Relaxed structures: Ge8SiC7

In Ge8SiC7 at 2 GPa, every Ge atom was replaced by Sn or Pb. Each began in the structure of Ge8SiC7, and the atoms and the lattice relaxed at 2 GPa within its symmetry.

Sn8SiC7 (P3m1), at 2 GPa, relaxed in r2SCAN+rVV10 (VASP):
{"group": "P3m1", "cell": {"a": 3.173, "c": 31.208}, "sites": [["C", "1a", 0, 0, 0.3285], ["C", "1a", 0, 0, 0.413], ["C", "1a", 0, 0, 0.7108], ["C", "1b", "1/3", "2/3", 0.0824], ["C", "1c", "2/3", "1/3", 0.346], ["C", "1c", "2/3", "1/3", 0.3955], ["C", "1c", "2/3", "1/3", 0.9292], ["Si", "1a", 0, 0, 0.7678], ["Sn", "1a", 0, 0, 0.0514], ["Sn", "1a", 0, 0, 0.2572], ["Sn", "1a", 0, 0, 0.4843], ["Sn", "1a", 0, 0, 0.96], ["Sn", "1b", "1/3", "2/3", 0.1518], ["Sn", "1b", "1/3", "2/3", 0.5846], ["Sn", "1b", "1/3", "2/3", 0.6784], ["Sn", "1c", "2/3", "1/3", 0.8591]]}

Sn8SiC7 (P3m1), at 2 GPa, relaxed in rev-vdW-DF2 (VASP):
{"group": "P3m1", "cell": {"a": 3.182, "c": 31.337}, "sites": [["C", "1a", 0, 0, 0.3286], ["C", "1a", 0, 0, 0.4125], ["C", "1a", 0, 0, 0.7103], ["C", "1b", "1/3", "2/3", 0.0838], ["C", "1c", "2/3", "1/3", 0.346], ["C", "1c", "2/3", "1/3", 0.3952], ["C", "1c", "2/3", "1/3", 0.9294], ["Si", "1a", 0, 0, 0.7674], ["Sn", "1a", 0, 0, 0.0522], ["Sn", "1a", 0, 0, 0.2572], ["Sn", "1a", 0, 0, 0.4841], ["Sn", "1a", 0, 0, 0.9607], ["Sn", "1b", "1/3", "2/3", 0.1534], ["Sn", "1b", "1/3", "2/3", 0.583], ["Sn", "1b", "1/3", "2/3", 0.6772], ["Sn", "1c", "2/3", "1/3", 0.8591]]}

Pb8SiC7 (P3m1), at 2 GPa, relaxed in r2SCAN+rVV10 (VASP):
{"group": "P3m1", "cell": {"a": 3.253, "c": 32.837}, "sites": [["C", "1a", 0, 0, 0.3318], ["C", "1a", 0, 0, 0.4121], ["C", "1a", 0, 0, 0.7095], ["C", "1b", "1/3", "2/3", 0.0879], ["C", "1c", "2/3", "1/3", 0.3486], ["C", "1c", "2/3", "1/3", 0.3954], ["C", "1c", "2/3", "1/3", 0.9268], ["Pb", "1a", 0, 0, 0.0535], ["Pb", "1a", 0, 0, 0.261], ["Pb", "1a", 0, 0, 0.4828], ["Pb", "1a", 0, 0, 0.9611], ["Pb", "1b", "1/3", "2/3", 0.1575], ["Pb", "1b", "1/3", "2/3", 0.5791], ["Pb", "1b", "1/3", "2/3", 0.6735], ["Pb", "1c", "2/3", "1/3", 0.8559], ["Si", "1a", 0, 0, 0.7633]]}

Pb8SiC7 (P3m1), at 2 GPa, relaxed in rev-vdW-DF2 (VASP):
{"group": "P3m1", "cell": {"a": 3.255, "c": 32.976}, "sites": [["C", "1a", 0, 0, 0.3323], ["C", "1a", 0, 0, 0.4119], ["C", "1a", 0, 0, 0.7097], ["C", "1b", "1/3", "2/3", 0.0897], ["C", "1c", "2/3", "1/3", 0.3489], ["C", "1c", "2/3", "1/3", 0.3955], ["C", "1c", "2/3", "1/3", 0.9251], ["Pb", "1a", 0, 0, 0.054], ["Pb", "1a", 0, 0, 0.2611], ["Pb", "1a", 0, 0, 0.483], ["Pb", "1a", 0, 0, 0.9606], ["Pb", "1b", "1/3", "2/3", 0.1596], ["Pb", "1b", "1/3", "2/3", 0.578], ["Pb", "1b", "1/3", "2/3", 0.6729], ["Pb", "1c", "2/3", "1/3", 0.8539], ["Si", "1a", 0, 0, 0.7637]]}
